Relaxed structures: Ta3WN4

Films of Ta3WN4 with (100) faces were cut to different thicknesses. Each has the bulk's composition, and bare surfaces. Indices refer to the conventional cell of the ordered crystal (Imm2). On the hexagonal axes of the simpler crystal in which Ta and W aren't told apart, (100) is of the type {11-20}. The in-plane lattice was held at the bulk's, and all atoms relaxed.

Ta3WN4 (Imm2), relaxed in PBEsol (Quantum ESPRESSO):
{"group": "Imm2", "cell": {"a": 2.912, "b": 11.44, "c": 5.03}, "sites": [["N", "4d", 0, 0.1239, 0.6671], ["N", "4d", 0, 0.3764, 0.6662], ["Ta", "2b", 0, 0.5, 0.9998], ["Ta", "4d", 0, 0.2498, 0], ["W", "2a", 0, 0, 0.0003]]}

The (100) surface of Ta3WN4 (Imm2), 4.4 Å film, relaxed in r2SCAN (VASP):
24
Lattice="5.0577 0 0 0 11.5116 0 0 0 15.9143" pbc="T T F"
Ta 2.543 0 6.559
N 4.071 1.396 6.605
Ta 2.643 2.905 6.555
N 4.194 4.28 6.61
N 4.194 7.231 6.61
Ta 2.643 8.607 6.555
N 4.071 10.116 6.605
W 2.749 5.756 6.718
W 4.983 0 7.957
N 1.61 1.438 7.957
Ta 4.997 2.854 7.957
N 1.667 4.213 7.957
Ta 0.119 5.756 7.957
N 1.667 7.299 7.957
Ta 4.997 8.658 7.957
N 1.61 10.074 7.957
W 2.749 5.756 9.196
N 4.071 1.396 9.31
N 4.194 4.28 9.304
N 4.194 7.231 9.304
N 4.071 10.116 9.31
Ta 2.543 0 9.355
Ta 2.643 2.905 9.36
Ta 2.643 8.607 9.36

The (100) surface of Ta3WN4 (Imm2), 4.4 Å film, relaxed in PBEsol (Quantum ESPRESSO):
24
Lattice="5.0301 0 0 0 11.4395 0 0 0 15.9143" pbc="T T F"
Ta 2.535 0 6.571
N 4.059 1.391 6.62
Ta 2.625 2.881 6.569
N 4.155 4.276 6.62
N 4.155 7.164 6.62
Ta 2.625 8.559 6.569
N 4.059 10.048 6.62
W 2.712 5.72 6.693
W 4.962 0 7.957
N 1.619 1.427 7.957
Ta 4.984 2.846 7.957
N 1.67 4.23 7.957
Ta 0.093 5.72 7.957
N 1.67 7.21 7.957
Ta 4.984 8.593 7.957
N 1.619 10.012 7.957
W 2.712 5.72 9.221
Ta 2.535 0 9.343
N 4.059 1.391 9.294
Ta 2.625 2.881 9.345
N 4.155 4.276 9.294
N 4.155 7.164 9.294
Ta 2.625 8.559 9.345
N 4.059 10.048 9.294

The (100) surface of Ta3WN4 (Imm2), 5.8 Å film, relaxed in r2SCAN (VASP):
32
Lattice="5.0577 0 0 0 11.5116 0 0 0 17.3715" pbc="T T F"
Ta 2.638 0 6.575
N 4.111 1.428 6.614
Ta 2.637 2.917 6.567
N 4.116 4.329 6.646
N 4.116 7.182 6.646
Ta 2.637 8.595 6.567
N 4.111 10.084 6.614
W 2.666 5.756 6.698
W 5.055 0 7.895
N 1.668 1.435 7.895
Ta 5.049 2.874 7.908
N 1.669 4.317 7.924
Ta 0.03 5.756 7.926
N 1.669 7.195 7.924
Ta 5.049 8.638 7.908
N 1.668 10.077 7.895
Ta 2.559 0 9.445
N 4.198 1.439 9.448
N 4.198 10.073 9.448
Ta 2.52 2.882 9.463
N 4.197 4.321 9.476
W 2.526 5.756 9.476
N 4.197 7.191 9.476
Ta 2.52 8.63 9.463
W 0.137 0 10.674
N 1.588 1.427 10.726
N 1.588 10.085 10.726
Ta 0.108 2.839 10.804
N 1.582 4.328 10.758
Ta 0.109 5.756 10.796
N 1.582 7.184 10.758
Ta 0.108 8.672 10.804

The (100) surface of Ta3WN4 (Imm2), 5.8 Å film, relaxed in PBEsol (Quantum ESPRESSO):
32
Lattice="5.0301 0 0 0 11.4395 0 0 0 17.3715" pbc="T T F"
Ta 2.61 0 6.587
N 4.091 1.416 6.632
Ta 2.618 2.886 6.583
Ta 2.618 8.553 6.583
N 4.091 10.024 6.632
N 4.089 4.302 6.654
W 2.644 5.72 6.71
N 4.089 7.138 6.654
W 5.026 0 7.901
N 1.666 1.425 7.916
Ta 5.025 2.859 7.912
N 1.668 4.29 7.941
Ta 0.03 5.72 7.927
N 1.668 7.15 7.941
Ta 5.025 8.581 7.912
N 1.666 10.014 7.916
Ta 2.545 0 9.444
N 4.183 1.43 9.431
N 4.183 10.01 9.431
Ta 2.51 2.861 9.459
N 4.181 4.294 9.455
W 2.511 5.72 9.47
N 4.181 7.145 9.455
Ta 2.51 8.579 9.459
W 0.129 0 10.661
N 1.574 1.418 10.718
N 1.576 4.304 10.739
N 1.576 7.135 10.739
N 1.574 10.021 10.718
Ta 0.103 2.834 10.789
Ta 0.095 5.72 10.785
Ta 0.103 8.606 10.789

The (100) surface of Ta3WN4 (Imm2), 7.3 Å film, relaxed in r2SCAN (VASP):
40
Lattice="5.0577 0 0 0 11.5116 0 0 0 18.8286" pbc="T T F"
Ta 2.612 0 6.576
N 4.1 1.421 6.634
Ta 2.633 2.911 6.551
N 4.118 4.324 6.628
N 4.118 7.188 6.628
Ta 2.633 8.601 6.551
N 4.1 10.091 6.634
W 2.667 5.756 6.662
W 5.038 0 7.931
N 1.657 1.429 7.935
Ta 5.049 2.876 7.903
N 1.681 4.328 7.948
Ta 0.045 5.756 7.903
N 1.681 7.183 7.948
Ta 5.049 8.636 7.903
N 1.657 10.082 7.935
Ta 2.516 0 9.414
N 4.226 1.417 9.414
Ta 2.533 2.879 9.414
N 4.252 4.322 9.414
W 2.54 5.756 9.414
N 4.252 7.19 9.414
Ta 2.533 8.633 9.414
N 4.226 10.095 9.414
W 5.038 0 10.898
N 1.657 1.429 10.894
Ta 5.049 2.876 10.926
N 1.681 4.328 10.88
Ta 0.045 5.756 10.925
N 1.681 7.183 10.88
Ta 5.049 8.636 10.926
N 1.657 10.082 10.894
N 4.1 1.421 12.195
N 4.118 4.324 12.2
W 2.667 5.756 12.167
N 4.118 7.188 12.2
N 4.1 10.091 12.195
Ta 2.612 0 12.252
Ta 2.633 2.911 12.278
Ta 2.633 8.601 12.278

The (100) surface of Ta3WN4 (Imm2), 7.3 Å film, relaxed in PBEsol (Quantum ESPRESSO):
40
Lattice="5.0301 0 0 0 11.4395 0 0 0 18.8286" pbc="T T F"
Ta 2.586 0 6.591
Ta 2.613 2.884 6.571
N 4.094 4.296 6.644
N 4.094 7.143 6.644
Ta 2.613 8.556 6.571
N 4.078 1.409 6.653
W 2.649 5.72 6.679
N 4.078 10.03 6.653
W 5.008 0 7.938
Ta 5.024 2.859 7.91
Ta 0.043 5.72 7.914
Ta 5.024 8.58 7.91
N 1.65 1.42 7.951
N 1.677 4.3 7.965
N 1.677 7.139 7.965
N 1.65 10.019 7.951
Ta 2.503 0 9.414
N 4.207 1.408 9.414
Ta 2.524 2.859 9.414
N 4.231 4.294 9.414
W 2.533 5.72 9.414
N 4.231 7.145 9.414
Ta 2.524 8.581 9.414
N 4.207 10.032 9.414
W 5.008 0 10.89
N 1.65 1.42 10.878
Ta 5.024 2.859 10.918
N 1.677 4.3 10.864
Ta 0.043 5.72 10.914
N 1.677 7.139 10.864
Ta 5.024 8.58 10.918
N 1.65 10.019 10.878
W 2.649 5.72 12.15
Ta 2.586 0 12.237
N 4.078 1.409 12.175
N 4.094 4.296 12.185
N 4.094 7.143 12.185
N 4.078 10.03 12.175
Ta 2.613 2.884 12.257
Ta 2.613 8.556 12.257
